Relaxed structures: MnFeCo20Ni2

In MnFeCo20Ni2, every Ni atom was replaced by Cu, Pd or Pt. Each began in the structure of MnFeCo20Ni2, and the atoms and the lattice relaxed within its symmetry.

MnFeCo20Ni2 (Amm2), spin-polarized, relaxed in r2SCAN (doubtful):
{"group": "Amm2", "cell": {"a": 12.206, "b": 4.978, "c": 8.564}, "sites": [["Co", "2a", 0, 0, 0.4178], ["Co", "2a", 0, 0, 0.9173], ["Co", "4c", 0.164, 0, 0.0817], ["Co", "4c", 0.1646, 0, 0.5816], ["Co", "4c", 0.3263, 0, 0.914], ["Co", "4c", 0.3296, 0, 0.4142], ["Co", "4e", 0.5, 0.2488, 0.3372], ["Co", "8f", 0.1662, 0.2494, 0.3328], ["Co", "8f", 0.3252, 0.2495, 0.666], ["Fe", "2b", 0.5, 0, 0.5922], ["Mn", "2b", 0.5, 0, 0.0861], ["Ni", "4d", 0, 0.2498, 0.6671]]}

MnFeCo20Cu2 (Amm2), spin-polarized, relaxed in r2SCAN (doubtful):
{"group": "Amm2", "cell": {"a": 12.277, "b": 4.977, "c": 8.605}, "sites": [["Co", "2a", 0, 0, 0.4205], ["Co", "2a", 0, 0, 0.92], ["Co", "4c", 0.1665, 0, 0.0811], ["Co", "4c", 0.1669, 0, 0.5815], ["Co", "4c", 0.3262, 0, 0.9141], ["Co", "4c", 0.3292, 0, 0.4158], ["Co", "4e", 0.5, 0.2451, 0.3328], ["Co", "8f", 0.168, 0.2492, 0.3328], ["Co", "8f", 0.3262, 0.25, 0.6666], ["Cu", "4d", 0, 0.25, 0.17], ["Fe", "2b", 0.5, 0, 0.5924], ["Mn", "2b", 0.5, 0, 0.079]]}
